Relaxed structures: Al2Ti2GeO9

In Al2Ti2GeO9, one O atom in 18 (site 3 of 7) was replaced by H, P or S. All runs used one cell of 28 atoms, in which the atoms and the lattice relaxed.

Al2Ti2GeO9 (C2/m), relaxed in r2SCAN:
{"group": "C2/m", "cell": {"a": 14.913, "b": 5.662, "c": 7.263, "beta": 111.39}, "sites": [["Al", "4i", 0.1005, 0, 0.5483], ["Al", "4i", 0.1755, 0, 0.2479], ["Ge", "4i", 0.205, 0.5, 0.0228], ["O", "4h", 0, 0.235, 0.5], ["O", "4i", 0.0115, 0.5, 0.1898], ["O", "4i", 0.0348, 0, 0.1833], ["O", "4i", 0.1839, 0, 0.7922], ["O", "4i", 0.2014, 0.5, 0.7716], ["O", "8j", 0.1397, 0.2541, 0.0611], ["O", "8j", 0.1591, 0.2287, 0.4379], ["Ti", "4g", 0, 0.2502, 0], ["Ti", "4i", 0.0974, 0.5, 0.4634]]}

Al2Ti2GeO9 (C2/m), relaxed in r2SCAN+D3(BJ):
{"group": "C2/m", "cell": {"a": 14.867, "b": 5.647, "c": 7.231, "beta": 111.43}, "sites": [["Al", "4i", 0.1001, 0, 0.5471], ["Al", "4i", 0.1759, 0, 0.2488], ["Ge", "4i", 0.205, 0.5, 0.0231], ["O", "4h", 0, 0.2354, 0.5], ["O", "4i", 0.0111, 0.5, 0.1899], ["O", "4i", 0.0344, 0, 0.1846], ["O", "4i", 0.1834, 0, 0.7922], ["O", "4i", 0.2007, 0.5, 0.7707], ["O", "8j", 0.14, 0.2535, 0.0614], ["O", "8j", 0.1595, 0.2289, 0.4381], ["Ti", "4g", 0, 0.2502, 0], ["Ti", "4i", 0.0977, 0.5, 0.465]]}

Al2Ti2GeO9 (C2/m), relaxed in r2SCAN50:
{"group": "C2/m", "cell": {"a": 14.725, "b": 5.597, "c": 7.159, "beta": 111.42}, "sites": [["Al", "4i", 0.1009, 0, 0.5492], ["Al", "4i", 0.1753, 0, 0.2496], ["Ge", "4i", 0.2041, 0.5, 0.0218], ["O", "4h", 0, 0.2383, 0.5], ["O", "4i", 0.0121, 0.5, 0.1894], ["O", "4i", 0.0336, 0, 0.1826], ["O", "4i", 0.1845, 0, 0.7939], ["O", "4i", 0.201, 0.5, 0.7712], ["O", "8j", 0.1397, 0.2546, 0.0614], ["O", "8j", 0.1586, 0.2285, 0.4386], ["Ti", "4g", 0, 0.2494, 0], ["Ti", "4i", 0.0977, 0.5, 0.4637]]}

H substituting for O (site 3 of 7) in Al2Ti2GeO9 (C2/m), 1 in 18, spin-polarized, relaxed in r2SCAN:
28
Lattice="0 5.4729 0 -2.4505 0 7.678 7.4269 -2.7364 -0.0462" pbc="T T T"
Ge 3.109 2.736 0.501
H 4.039 0 0.813
O 1.992 1.348 0.759
O 1.992 4.125 0.759
O -0.119 0 1.265
O -0.418 2.736 1.313
O 4.253 2.736 1.798
Al 1.529 0 1.99
Ti -0.028 2.736 3.04
O 1.074 1.243 3.292
O 1.074 4.229 3.292
Al 4.682 2.736 3.491
O 6.082 -1.393 3.815
O 6.082 1.393 3.815
Al 0.068 0 4.278
O 3.649 -1.49 4.406
O 3.649 1.49 4.406
Ti 4.762 0 4.698
O 0.818 0 5.833
Al 3.007 2.736 5.803
O 5.18 2.736 6.239
O -1.774 2.736 6.329
O 1.238 2.736 6.531
O 3.255 -1.285 6.92
O 3.255 1.285 6.92
Ge 2.015 0 7.051
Ti -2.335 1.337 7.606
Ti -2.335 4.136 7.606

H substituting for O (site 3 of 7) in Al2Ti2GeO9 (C2/m), 1 in 18, spin-polarized, relaxed in PBEsol:
28
Lattice="0 5.46 0 -2.4386 0 7.6734 7.4245 -2.73 -0.0355" pbc="T T T"
Ge 3.12 2.73 0.505
H 4.029 0 0.841
O 1.994 1.341 0.761
O 1.994 4.119 0.761
O -0.119 0 1.259
O 7.004 0 1.264
O 4.282 2.73 1.791
Al 1.53 0 1.998
Ti -0.04 2.73 3.031
O 1.067 1.247 3.299
O 1.067 4.213 3.299
Al 4.684 2.73 3.496
O 6.074 -1.378 3.831
O 6.074 1.378 3.831
Al 0.057 0 4.287
O 3.643 -1.48 4.403
O 3.643 1.48 4.403
Ti 4.759 0 4.737
O 0.803 0 5.847
Al 3.025 2.73 5.795
O 5.194 2.73 6.232
O -1.73 2.73 6.336
O 1.259 2.73 6.523
O 3.283 -1.273 6.913
O 3.283 1.273 6.913
Ge 2.015 0 7.058
Ti -2.315 1.333 7.596
Ti -2.315 4.127 7.596

H substituting for O (site 3 of 7) in Al2Ti2GeO9 (C2/m), 1 in 18, spin-polarized, relaxed in r2SCAN+D3(BJ):
28
Lattice="0 5.4661 0 -2.4526 0 7.5534 7.4075 -2.733 -0.0537" pbc="T T T"
Ge 3.096 2.733 0.45
O 1.994 1.346 0.746
O 1.994 4.121 0.746
H 4.078 0 0.877
O -0.11 0 1.269
O -0.421 2.733 1.298
O 4.279 2.733 1.706
Al 1.546 0 1.98
Ti -0.017 2.733 3.023
O 1.08 1.242 3.277
O 1.08 4.224 3.277
Al 4.679 2.733 3.402
O 6.06 -1.393 3.743
O 6.06 1.393 3.743
Al 0.051 0 4.237
O 3.62 -1.487 4.283
O 3.62 1.487 4.283
Ti 4.727 0 4.592
Al 2.96 2.733 5.663
O 0.767 0 5.804
O 5.16 2.733 6.106
O -1.774 2.733 6.222
O 1.2 2.733 6.346
O 3.227 -1.291 6.794
O 3.227 1.291 6.794
Ge 2.006 0 6.976
Ti -2.341 1.332 7.482
Ti -2.341 4.135 7.482

H substituting for O (site 3 of 7) in Al2Ti2GeO9 (C2/m), 1 in 18, spin-polarized, relaxed in HSE06:
28
Lattice="0 5.4618 0 -2.4733 0 7.8559 7.4281 -2.7309 -0.0689" pbc="T T T"
Ge 3.121 2.731 0.556
H 3.935 0 0.687
O 1.971 1.36 0.776
O 1.971 4.101 0.776
O -0.125 0 1.227
O 6.978 0 1.307
O 4.196 2.731 1.91
Al 1.491 0 1.981
Ti -0.04 2.731 3.08
O 1.054 1.24 3.298
O 1.054 4.222 3.298
Al 4.661 2.731 3.588
O 6.089 -1.384 3.876
O 6.089 1.384 3.876
Al 0.085 0 4.309
O 3.688 -1.482 4.554
O 3.688 1.482 4.554
Ti 4.801 0 4.784
O 0.833 0 5.855
Al 3.103 2.731 6.005
O -1.812 2.731 6.439
O 5.11 2.731 6.46
O 1.258 2.731 6.786
O 3.236 -1.256 7.08
Ge 1.967 0 7.131
O 3.236 1.256 7.08
Ti -2.372 1.388 7.801
Ti -2.372 4.074 7.801

P substituting for O (site 3 of 7) in Al2Ti2GeO9 (C2/m), 1 in 18, spin-polarized, relaxed in r2SCAN:
28
Lattice="0 5.5833 0 -2.493 0 7.3941 7.5517 -2.7916 -0.0388" pbc="T T T"
Ge 3.074 2.792 0.314
O 1.934 1.436 0.523
O 1.934 4.147 0.523
O -0.02 0 1.18
O -0.332 2.792 1.255
O 4.213 2.792 1.665
P 4.095 0 1.774
Al 1.739 0 1.86
Ti 0.058 2.792 3.004
O 1.127 1.278 3.159
O 1.127 4.305 3.159
Al 4.841 2.792 3.357
O 6.248 -1.476 3.687
O 6.248 1.476 3.687
Al 0.117 0 4.124
Ti 4.761 0 4.222
O 3.74 -1.556 4.27
O 3.74 1.556 4.27
Al 2.965 2.792 5.568
O 0.916 0 5.686
O 5.516 0 5.978
O 5.294 2.792 6.02
O 1.205 2.792 6.071
O 3.255 -1.371 6.762
O 3.255 1.371 6.762
Ge 2.094 0 6.938
Ti -2.407 1.366 7.274
Ti -2.407 4.217 7.274

P substituting for O (site 3 of 7) in Al2Ti2GeO9 (C2/m), 1 in 18, spin-polarized, relaxed in PBEsol:
28
Lattice="0 5.5654 0 -2.4983 0 7.4061 7.5537 -2.7827 -0.0436" pbc="T T T"
Ge 3.084 2.783 0.308
O 1.932 1.426 0.521
O 1.932 4.14 0.521
O -0.023 0 1.18
O -0.34 2.783 1.251
O 4.232 2.783 1.661
P 4.102 0 1.791
Al 1.743 0 1.861
Ti 0.046 2.783 2.998
O 1.122 1.281 3.161
O 1.122 4.285 3.161
Al 4.842 2.783 3.362
O 6.246 -1.464 3.691
O 6.246 1.464 3.691
Al 0.112 0 4.129
Ti 4.772 0 4.241
O 3.735 -1.542 4.27
O 3.735 1.542 4.27
Al 2.971 2.783 5.574
O 0.897 0 5.697
O -2.028 2.783 6.027
O 5.278 2.783 6.016
O 1.203 2.783 6.068
O 3.258 -1.364 6.773
O 3.258 1.364 6.773
Ge 2.075 0 6.957
Ti -2.414 1.361 7.285
Ti -2.414 4.205 7.285

P substituting for O (site 3 of 7) in Al2Ti2GeO9 (C2/m), 1 in 18, spin-polarized, relaxed in r2SCAN+D3(BJ):
28
Lattice="0 5.5694 0 -2.4845 0 7.3523 7.5206 -2.7847 -0.0404" pbc="T T T"
Ge 3.062 2.785 0.297
O 1.929 1.429 0.522
O 1.929 4.14 0.522
O -0.025 0 1.186
O -0.335 2.785 1.256
O 4.208 2.785 1.639
P 4.087 0 1.767
Al 1.739 0 1.856
Ti 0.066 2.785 3.002
O 1.134 1.275 3.152
O 1.134 4.294 3.152
Al 4.823 2.785 3.331
O 6.224 -1.473 3.666
O 6.224 1.473 3.666
Al 0.112 0 4.104
O 3.716 -1.553 4.237
Ti 4.738 0 4.192
O 3.716 1.553 4.237
Al 2.941 2.785 5.519
O 0.894 0 5.666
O -2.022 2.785 5.985
O 1.182 2.785 6.005
O 5.277 2.785 5.98
O 3.233 -1.373 6.721
O 3.233 1.373 6.721
Ge 2.083 0 6.902
Ti -2.401 1.362 7.236
Ti -2.401 4.207 7.236

P substituting for O (site 3 of 7) in Al2Ti2GeO9 (C2/m), 1 in 18, spin-polarized, relaxed in r2SCAN50:
28
Lattice="0 5.522 0 -2.4618 0 7.3002 7.4735 -2.761 -0.0328" pbc="T T T"
Ge 3.033 2.761 0.315
O 1.905 1.425 0.513
O 1.905 4.097 0.513
O -0.027 0 1.163
O -0.322 2.761 1.233
O 4.145 2.761 1.648
P 4.044 0 1.748
Al 1.714 0 1.838
Ti 0.06 2.761 2.966
O 1.108 1.267 3.118
O 1.108 4.255 3.118
Al 4.781 2.761 3.308
O 6.189 -1.441 3.644
O 6.189 1.441 3.644
Al 0.128 0 4.078
O 3.719 -1.533 4.218
Ti 4.726 0 4.171
O 3.719 1.533 4.218
Al 2.953 2.761 5.501
O 0.929 0 5.615
O 5.447 0 5.915
O 1.214 2.761 6.014
O 5.236 2.761 5.962
O 3.229 -1.351 6.681
O 3.229 1.351 6.681
Ge 2.095 0 6.849
Ti -2.377 1.351 7.187
Ti -2.377 4.171 7.187

P substituting for O (site 3 of 7) in Al2Ti2GeO9 (C2/m), 1 in 18, spin-polarized, relaxed in HSE06:
28
Lattice="0 5.5705 0 -2.4934 0 7.4067 7.5541 -2.7852 -0.0384" pbc="T T T"
Ge 3.077 2.785 0.328
O 1.926 1.436 0.519
O 1.926 4.135 0.519
O -0.021 0 1.167
O -0.33 2.785 1.247
O 4.201 2.785 1.68
P 4.083 0 1.775
Al 1.732 0 1.857
Ti 0.047 2.785 2.988
O 1.11 1.279 3.154
O 1.11 4.291 3.154
Al 4.835 2.785 3.36
O 6.249 -1.46 3.691
O 6.249 1.46 3.691
Al 0.124 0 4.128
Ti 4.775 0 4.241
O 3.755 -1.545 4.281
O 3.755 1.545 4.281
Al 2.985 2.785 5.596
O 0.928 0 5.685
O 5.509 0 5.992
O 5.285 2.785 6.043
O 1.229 2.785 6.112
O 3.266 -1.36 6.778
O 3.266 1.36 6.778
Ge 2.096 0 6.948
Ti -2.405 1.362 7.287
Ti -2.405 4.209 7.287

S substituting for O (site 3 of 7) in Al2Ti2GeO9 (C2/m), 1 in 18, relaxed in r2SCAN:
28
Lattice="0 5.6397 0 -2.4787 0 7.2874 7.4993 -2.8199 -0.0404" pbc="T T T"
Ge 3.077 2.82 0.298
O 1.917 1.456 0.494
O 1.917 4.184 0.494
O -0.015 0 1.198
O -0.322 2.82 1.275
O 4.211 2.82 1.598
S 4.057 0 1.706
Al 1.772 0 1.814
Ti 0.122 2.82 3.018
O 1.164 1.279 3.12
O 1.164 4.361 3.12
Al 4.792 2.82 3.255
O 6.216 -1.483 3.62
O 6.216 1.483 3.62
Al 0.114 0 4.048
Ti 4.732 0 4.134
O 3.719 -1.564 4.197
O 3.719 1.564 4.197
Al 2.976 2.82 5.491
O 0.847 0 5.647
O 5.421 0 5.888
O 1.189 2.82 5.921
O 5.165 2.82 5.943
O 3.193 -1.377 6.701
O 3.193 1.377 6.701
Ge 2.067 0 6.847
Ti -2.408 1.381 7.201
Ti -2.408 4.259 7.201

S substituting for O (site 3 of 7) in Al2Ti2GeO9 (C2/m), 1 in 18, relaxed in PBEsol:
28
Lattice="0 5.6266 0 -2.4891 0 7.287 7.5038 -2.8133 -0.0496" pbc="T T T"
Ge 3.087 2.813 0.286
O 1.916 1.447 0.491
O 1.916 4.179 0.491
O -0.019 0 1.199
O -0.327 2.813 1.273
O 4.236 2.813 1.581
S 4.063 0 1.716
Al 1.776 0 1.813
Ti 0.113 2.813 3.014
O 1.161 1.283 3.12
O 1.161 4.344 3.12
Al 4.793 2.813 3.251
O 6.215 -1.473 3.612
O 6.215 1.473 3.612
Al 0.105 0 4.043
Ti 4.738 0 4.129
O 3.713 -1.553 4.187
O 3.713 1.553 4.187
Al 2.974 2.813 5.48
O 0.82 0 5.652
O 5.423 0 5.881
O 1.178 2.813 5.898
O 5.153 2.813 5.926
O 3.191 -1.376 6.698
O 3.191 1.376 6.698
Ge 2.05 0 6.848
Ti -2.42 1.377 7.201
Ti -2.42 4.25 7.201

S substituting for O (site 3 of 7) in Al2Ti2GeO9 (C2/m), 1 in 18, relaxed in r2SCAN+D3(BJ):
28
Lattice="0 5.6258 0 -2.4726 0 7.2427 7.47 -2.8129 -0.0439" pbc="T T T"
Ge 3.063 2.813 0.276
O 1.914 1.448 0.491
O 1.914 4.178 0.491
O -0.02 0 1.206
O -0.324 2.813 1.278
O 4.205 2.813 1.567
S 4.051 0 1.701
Al 1.773 0 1.809
Ti 0.131 2.813 3.02
O 1.171 1.276 3.111
O 1.171 4.35 3.111
Al 4.775 2.813 3.226
O 6.193 -1.481 3.596
O 6.193 1.481 3.596
Al 0.107 0 4.024
Ti 4.711 0 4.099
O 3.697 -1.561 4.162
O 3.697 1.561 4.162
Al 2.953 2.813 5.438
O 0.823 0 5.623
O 1.164 2.813 5.847
O 5.402 0 5.852
O 5.147 2.813 5.9
O 3.169 -1.38 6.655
O 3.169 1.38 6.655
Ge 2.054 0 6.805
Ti -2.406 1.377 7.162
Ti -2.406 4.249 7.162

S substituting for O (site 3 of 7) in Al2Ti2GeO9 (C2/m), 1 in 18, relaxed in r2SCAN50:
28
Lattice="0 5.5727 0 -2.4448 0 7.2014 7.4168 -2.7863 -0.0331" pbc="T T T"
Ge 3.029 2.786 0.296
O 1.89 1.441 0.487
O 1.89 4.131 0.487
O -0.021 0 1.179
O -0.312 2.786 1.251
O 4.142 2.786 1.583
S 4.009 0 1.683
Al 1.747 0 1.796
Ti 0.12 2.786 2.979
O 1.145 1.267 3.083
O 1.145 4.306 3.083
Al 4.728 2.786 3.214
O 6.154 -1.443 3.583
O 6.154 1.443 3.583
Al 0.127 0 4.008
Ti 4.693 0 4.098
O 3.696 -1.541 4.151
O 3.696 1.541 4.151
Al 2.956 2.786 5.429
O 0.866 0 5.58
O 5.356 0 5.832
O 1.191 2.786 5.869
O 5.119 2.786 5.891
O 3.167 -1.358 6.624
O 3.167 1.358 6.624
Ge 2.063 0 6.772
Ti -2.377 1.363 7.12
Ti -2.377 4.21 7.12

S substituting for O (site 3 of 7) in Al2Ti2GeO9 (C2/m), 1 in 18, relaxed in HSE06:
28
Lattice="0 5.6218 0 -2.4751 0 7.3122 7.5005 -2.8109 -0.0364" pbc="T T T"
Ge 3.079 2.811 0.32
O 1.908 1.455 0.495
O 1.908 4.167 0.495
O -0.017 0 1.183
O -0.323 2.811 1.264
O 4.202 2.811 1.624
S 4.043 0 1.704
Al 1.764 0 1.815
Ti 0.107 2.811 2.996
O 1.147 1.28 3.12
O 1.147 4.342 3.12
Al 4.786 2.811 3.272
O 6.218 -1.464 3.633
O 6.218 1.464 3.633
Al 0.126 0 4.061
O 3.735 -1.552 4.219
Ti 4.745 0 4.171
O 3.735 1.552 4.219
Al 2.992 2.811 5.53
O 0.868 0 5.654
O 5.421 0 5.913
O 1.214 2.811 5.983
O 5.17 2.811 5.977
O 3.21 -1.366 6.726
O 3.21 1.366 6.726
Ge 2.07 0 6.872
Ti -2.401 1.374 7.223
Ti -2.401 4.247 7.223
